Relaxed structures: GeSb2S2Te2

In GeSb2S2Te2, every Sb atom was replaced by As, In or Bi. Each began in the structure of GeSb2S2Te2, and the atoms and the lattice relaxed within its symmetry.

GeSb2S2Te2 (I-4m2), unstable to distortion according to a learned potential, relaxed in PBEsol (VASP):
{"group": "I-4m2", "cell": {"a": 5.806, "c": 10.682}, "sites": [["Ge", "2a", 0, 0, 0], ["S", "4e", 0, 0, 0.2467], ["Sb", "2b", 0, 0, 0.5], ["Sb", "2d", 0, 0.5, 0.75], ["Te", "4f", 0, 0.5, 0.0358]]}

GeAs2S2Te2 (I-4m2), unstable to distortion according to a learned potential, relaxed in PBEsol (VASP):
{"group": "I-4m2", "cell": {"a": 5.569, "c": 10.242}, "sites": [["As", "2b", 0, 0, 0.5], ["As", "2d", 0, 0.5, 0.75], ["Ge", "2a", 0, 0, 0], ["S", "4e", 0, 0, 0.2525], ["Te", "4f", 0, 0.5, 0.03]]}

GeIn2S2Te2 (I-4m2), unstable to distortion according to a learned potential, relaxed in PBEsol (VASP):
{"group": "I-4m2", "cell": {"a": 5.83, "c": 10.222}, "sites": [["Ge", "2a", 0, 0, 0], ["In", "2b", 0, 0, 0.5], ["In", "2d", 0, 0.5, 0.75], ["S", "4e", 0, 0, 0.2454], ["Te", "4f", 0, 0.5, 0.0272]]}

GeBi2S2Te2 (I-4m2), unstable to distortion according to a learned potential, relaxed in PBEsol (VASP):
{"group": "I-4m2", "cell": {"a": 5.913, "c": 10.891}, "sites": [["Bi", "2b", 0, 0, 0.5], ["Bi", "2d", 0, 0.5, 0.75], ["Ge", "2a", 0, 0, 0], ["S", "4e", 0, 0, 0.242], ["Te", "4f", 0, 0.5, 0.0378]]}

GeAs2S2Te2 (I-4m2), held on the lattice of GeSb2S2Te2, relaxed in PBEsol (VASP):
{"group": "I-4m2", "cell": {"a": 5.8, "c": 10.712}, "sites": [["As", "2b", 0, 0, 0.5], ["As", "2d", 0, 0.5, 0.75], ["Ge", "2a", 0, 0, 0], ["S", "4e", 0, 0, 0.2555], ["Te", "4f", 0, 0.5, 0.0172]]}
